Magnetic moments of Tl2CoF5 (Cmcm)

The starting structure is that of Tl2AlF5 (Cmcm), with Al replaced by Co.

VASP relaxed the atoms and the lattice in PBE+U, with PBE PAW potentials (F, Co, Tl_d), a 520 eV cutoff, Gaussian smearing of 0.05 eV, U = 3.32 eV on Co d and 4×4×3 k-points along the computed cell's own vectors. r2SCAN was run once at that geometry, with no U, from the same starting spins. The spins are collinear and spin–orbit coupling is left out, so no moment has an orbital part. An atom's moment is the part within a sphere round it, so the atoms' moments needn't add up to the cell's. In a test, such moments on V to Ni lay typically 0.2 to 0.4 μB from measured ordered moments. In a test, a search of spin orders like the one below ended with antiparallel spins for three in four known antiferromagnets, and with parallel ones for seven in eight ferromagnets.

Computing times, on virtual CPUs of a shared Intel Xeon server
Method | k-points | Work | Runs | Total CPU time
PBE+U (VASP) | 4×4×3 | 1 cell of 16 atoms, relaxed | 21 | 6 h
r2SCAN (VASP) | 4×4×3 | 1 cell of 16 atoms, fixed geometry | 1 | 61 min
A total includes any relaxation, mostly from another method's geometry, and further runs for band edges, spin states, other properties or references, whose cells and meshes can differ.

The PBE+U formation energy is against the pure elements, each relaxed by the same method but with no U on Co. It includes the fitted corrections of Wang et al. (2021) that the Materials Project uses: −0.462 eV for each F and −1.638 eV for each Co. In a test on known compounds, such values lay typically 0.05 eV per atom from measured enthalpies, and over 0.18 in one case of ten. It doesn't show whether the crystal is stable against other compounds.

Net spin moment of the 16-atom cell: PBE+U gives 0.00 μB, r2SCAN gives 0.00 μB
Formation energy: PBE+U gives −2.172 eV/atom
Volume: PBE+U gives 19.83 Å³ per atom

In PBE+U the state given has antiparallel spins that cancel, and a gap at the computed k-points. Its spins started with sizes of 4 μB on Co. The crystal was first relaxed from a start with parallel spins, and one other pattern of signs was then tried at that geometry. That lay 50 meV per atom of Co below the first state, so it was relaxed in its turn and is the one given. The first had parallel spins, with a net moment of 8.00 μB for this cell. An order that wasn't tried may lie lower. The same was done from low starting moments on Co, which ended 69 meV per atom higher, with no moment on Co. The relaxation kept the symmetry of the atoms and their starting spins. Any distortions of under 0.02 Å were then averaged out.

The crystal is orthorhombic (Cmcm). Its 16-atom cell in fractional coordinates:
a, b, c = 6.336, 6.336, 7.933 Å; α, β, γ = 90°, 90°, 95.04°
F 0.2082 0.7918 0.4696
F 0.2169 0.2169 0
F 0.0283 0.9717 0.75
F 0.7831 0.7831 0
F 0.7831 0.7831 0.5
F 0.2169 0.2169 0.5
F 0.7918 0.2082 0.5304
F 0.2082 0.7918 0.0304
F 0.7918 0.2082 0.9696
F 0.9717 0.0283 0.25
Co 0 0 0.5
Co 0 0 0
Tl 0.0116 0.492 0.75
Tl 0.9884 0.508 0.25
Tl 0.508 0.9884 0.75
Tl 0.492 0.0116 0.25

Spin moments in μB, in the same order of atoms:
PBE+U: 0.09 −0.16 0.00 −0.16 0.16 0.16 0.09 −0.09 −0.09 0.00 3.22 −3.22 0.00 0.00 0.00 0.00
r2SCAN: 0.10 −0.18 0.00 −0.18 0.18 0.18 0.10 −0.10 −0.10 0.00 3.18 −3.18 0.00 0.00 0.00 0.00